Relaxed structures: PtSn

Films of PtSn with (10-10) faces were cut to different thicknesses. Each has the bulk's composition, and bare surfaces. The in-plane lattice was held at the bulk's, and all atoms relaxed.

The (10-10) surface of PtSn (P63/mmc), 3.6 Å film, relaxed in r2SCAN (VASP):
4
Lattice="4.1406 0 0 0 5.481 0 0 0 15.3813" pbc="T T F"
Sn 0 1.37 6.756
Pt 2.07 0 7.691
Pt 2.07 2.741 7.691
Sn 0 4.111 8.625

The (10-10) surface of PtSn (P63/mmc), 7.1 Å film, relaxed in r2SCAN (VASP):
8
Lattice="4.1406 0 0 0 5.481 0 0 0 18.9532" pbc="T T F"
Sn 0 1.37 6.663
Pt 2.07 0.014 7.817
Pt 2.07 2.727 7.817
Sn 0 4.111 8.786
Sn 2.07 1.37 10.167
Pt 0 2.754 11.137
Pt 0 5.467 11.137
Sn 2.07 4.111 12.29

The (10-10) surface of PtSn (P63/mmc), 10.7 Å film, relaxed in r2SCAN (VASP):
12
Lattice="4.1406 0 0 0 5.481 0 0 0 22.5251" pbc="T T F"
Sn 0 1.37 6.599
Pt 2.07 2.745 7.768
Pt 2.07 5.476 7.768
Sn 0 4.111 8.859
Sn 2.07 1.37 10.078
Pt 0 0 11.263
Pt 0 2.741 11.263
Sn 2.07 4.111 12.447
Sn 0 1.37 13.666
Pt 2.07 0.005 14.757
Pt 2.07 2.736 14.757
Sn 0 4.111 15.927

The (10-10) surface of PtSn (P63/mmc), 14.3 Å film, relaxed in r2SCAN (VASP):
16
Lattice="4.1406 0 0 0 5.481 0 0 0 26.0971" pbc="T T F"
Sn 0 1.37 6.656
Pt 2.07 2.743 7.784
Pt 2.07 5.478 7.784
Sn 0 4.111 8.842
Sn 2.07 1.37 10.108
Pt 0 2.749 11.257
Pt 0 5.472 11.257
Sn 2.07 4.111 12.459
Sn 0 1.37 13.638
Pt 2.07 0.009 14.84
Pt 2.07 2.732 14.84
Sn 0 4.111 15.989
Sn 2.07 1.37 17.255
Pt 0 0.003 18.313
Pt 0 2.738 18.313
Sn 2.07 4.111 19.441
